Relaxed structures: Co3Si

A uniaxial stress strained Co3Si along [1-100]. Positive strain is tensile. The atoms and the rest of the lattice relaxed, so that the only stress is the imposed one.

Co3Si (P63/mmc), relaxed in r2SCAN:
{"group": "P6_3/mmc", "cell": {"a": 4.892, "c": 3.909}, "sites": [["Co", "6h", 0.1664, 0.3329, 0.75], ["Si", "2c", "1/3", "2/3", 0.25]]}

Co3Si (P63/mmc), relaxed in r2SCAN+rVV10:
{"group": "P6_3/mmc", "cell": {"a": 4.88, "c": 3.901}, "sites": [["Co", "6h", 0.1664, 0.3328, 0.75], ["Si", "2c", "1/3", "2/3", 0.25]]}

Co3Si (P63/mmc), relaxed in HSE06:
{"group": "P6_3/mmc", "cell": {"a": 4.865, "c": 3.896}, "sites": [["Co", "6h", 0.1666, 0.3333, 0.75], ["Si", "2c", "1/3", "2/3", 0.25]]}

Co3Si (P63/mmc), -3% uniaxial strain along [1-100], relaxed in r2SCAN:
{"group": "Cmcm", "cell": {"a": 4.946, "b": 8.219, "c": 3.931}, "sites": [["Co", "4c", 0, 0.1641, 0.25], ["Co", "8g", 0.2498, 0.4152, 0.25], ["Si", "4c", 0, 0.3342, 0.75]]}

Co3Si (P63/mmc), -3% uniaxial strain along [1-100], relaxed in PBEsol:
{"group": "Cmcm", "cell": {"a": 4.944, "b": 8.214, "c": 3.926}, "sites": [["Co", "4c", 0, 0.164, 0.25], ["Co", "8g", 0.2497, 0.4152, 0.25], ["Si", "4c", 0, 0.334, 0.75]]}

Co3Si (P63/mmc), -3% uniaxial strain along [1-100], relaxed in r2SCAN+rVV10:
{"group": "Cmcm", "cell": {"a": 4.934, "b": 8.199, "c": 3.922}, "sites": [["Co", "4c", 0, 0.164, 0.25], ["Co", "8g", 0.2498, 0.4152, 0.25], ["Si", "4c", 0, 0.3342, 0.75]]}

Co3Si (P63/mmc), -3% uniaxial strain along [1-100], relaxed in HSE06:
{"group": "Cmcm", "cell": {"a": 4.92, "b": 8.173, "c": 3.916}, "sites": [["Co", "4c", 0, 0.1646, 0.25], ["Co", "8g", 0.2498, 0.0849, 0.75], ["Si", "4c", 0, 0.335, 0.75]]}

Co3Si (P63/mmc), -1.5% uniaxial strain along [1-100], relaxed in r2SCAN:
{"group": "Cmcm", "cell": {"a": 4.917, "b": 8.346, "c": 3.92}, "sites": [["Co", "4c", 0, 0.1653, 0.25], ["Co", "8g", 0.2499, 0.084, 0.75], ["Si", "4c", 0, 0.3337, 0.75]]}

Co3Si (P63/mmc), -1.5% uniaxial strain along [1-100], relaxed in PBEsol:
{"group": "Cmcm", "cell": {"a": 4.914, "b": 8.341, "c": 3.916}, "sites": [["Co", "4c", 0, 0.1653, 0.25], ["Co", "8g", 0.2499, 0.084, 0.75], ["Si", "4c", 0, 0.3336, 0.75]]}

Co3Si (P63/mmc), -1.5% uniaxial strain along [1-100], relaxed in r2SCAN+rVV10:
{"group": "Cmcm", "cell": {"a": 4.904, "b": 8.326, "c": 3.912}, "sites": [["Co", "4c", 0, 0.1652, 0.25], ["Co", "8g", 0.2498, 0.0839, 0.75], ["Si", "4c", 0, 0.3337, 0.75]]}

Co3Si (P63/mmc), -1.5% uniaxial strain along [1-100], relaxed in HSE06:
{"group": "Cmcm", "cell": {"a": 4.89, "b": 8.299, "c": 3.906}, "sites": [["Co", "4c", 0, 0.1658, 0.25], ["Co", "8g", 0.2499, 0.084, 0.75], ["Si", "4c", 0, 0.3341, 0.75]]}

Co3Si (P63/mmc), +1.5% uniaxial strain along [1-100], relaxed in r2SCAN:
{"group": "Cmcm", "cell": {"a": 4.87, "b": 8.601, "c": 3.897}, "sites": [["Co", "4c", 0, 0.1677, 0.75], ["Co", "8g", 0.2494, 0.0825, 0.25], ["Si", "4c", 0, 0.3332, 0.25]]}

Co3Si (P63/mmc), +1.5% uniaxial strain along [1-100], relaxed in PBEsol:
{"group": "Cmcm", "cell": {"a": 4.867, "b": 8.595, "c": 3.892}, "sites": [["Co", "4c", 0, 0.1677, 0.75], ["Co", "8g", 0.2493, 0.0825, 0.25], ["Si", "4c", 0, 0.3333, 0.25]]}

Co3Si (P63/mmc), +1.5% uniaxial strain along [1-100], relaxed in r2SCAN+rVV10:
{"group": "Cmcm", "cell": {"a": 4.858, "b": 8.579, "c": 3.889}, "sites": [["Co", "4c", 0, 0.1676, 0.75], ["Co", "8g", 0.2492, 0.0825, 0.25], ["Si", "4c", 0, 0.3332, 0.25]]}

Co3Si (P63/mmc), +1.5% uniaxial strain along [1-100], relaxed in HSE06:
{"group": "Cmcm", "cell": {"a": 4.842, "b": 8.552, "c": 3.885}, "sites": [["Co", "4c", 0, 0.1676, 0.75], ["Co", "8g", 0.25, 0.4174, 0.75], ["Si", "4c", 0, 0.3327, 0.25]]}

Co3Si (P63/mmc), +3% uniaxial strain along [1-100], relaxed in r2SCAN:
{"group": "Cmcm", "cell": {"a": 4.852, "b": 8.728, "c": 3.884}, "sites": [["Co", "4c", 0, 0.1693, 0.75], ["Co", "8g", 0.2489, 0.0818, 0.25], ["Si", "4c", 0, 0.3335, 0.25]]}

Co3Si (P63/mmc), +3% uniaxial strain along [1-100], relaxed in PBEsol:
{"group": "Cmcm", "cell": {"a": 4.849, "b": 8.722, "c": 3.878}, "sites": [["Co", "4c", 0, 0.1692, 0.75], ["Co", "8g", 0.2487, 0.0818, 0.25], ["Si", "4c", 0, 0.3336, 0.25]]}

Co3Si (P63/mmc), +3% uniaxial strain along [1-100], relaxed in r2SCAN+rVV10:
{"group": "Cmcm", "cell": {"a": 4.839, "b": 8.706, "c": 3.876}, "sites": [["Co", "4c", 0, 0.1692, 0.75], ["Co", "8g", 0.2488, 0.0817, 0.25], ["Si", "4c", 0, 0.3334, 0.25]]}

Co3Si (P63/mmc), +3% uniaxial strain along [1-100], relaxed in HSE06:
{"group": "Cmcm", "cell": {"a": 4.822, "b": 8.678, "c": 3.873}, "sites": [["Co", "4c", 0, 0.169, 0.75], ["Co", "8g", 0.2499, 0.0817, 0.25], ["Si", "4c", 0, 0.3322, 0.25]]}

Co3Si (P63/mmc), +3% uniaxial strain along [1-100], other dimensions held, relaxed in r2SCAN:
{"group": "Cmcm", "cell": {"a": 4.892, "b": 8.728, "c": 3.909}, "sites": [["Co", "4c", 0, 0.1685, 0.75], ["Co", "8g", 0.2491, 0.0822, 0.25], ["Si", "4c", 0, 0.3335, 0.25]]}

Co3Si (P63/mmc), +3% uniaxial strain along [1-100], other dimensions held, relaxed in PBEsol:
{"group": "Cmcm", "cell": {"a": 4.889, "b": 8.722, "c": 3.904}, "sites": [["Co", "4c", 0, 0.1685, 0.75], ["Co", "8g", 0.249, 0.082, 0.25], ["Si", "4c", 0, 0.3334, 0.25]]}

Co3Si (P63/mmc), +3% uniaxial strain along [1-100], other dimensions held, relaxed in r2SCAN+rVV10:
{"group": "Cmcm", "cell": {"a": 4.88, "b": 8.706, "c": 3.9}, "sites": [["Co", "4c", 0, 0.1685, 0.75], ["Co", "8g", 0.249, 0.0821, 0.25], ["Si", "4c", 0, 0.3334, 0.25]]}

Co3Si (P63/mmc), +3% uniaxial strain along [1-100], other dimensions held, relaxed in HSE06:
{"group": "Cmcm", "cell": {"a": 4.865, "b": 8.678, "c": 3.896}, "sites": [["Co", "4c", 0, 0.1683, 0.75], ["Co", "8g", 0.25, 0.4178, 0.75], ["Si", "4c", 0, 0.3325, 0.25]]}
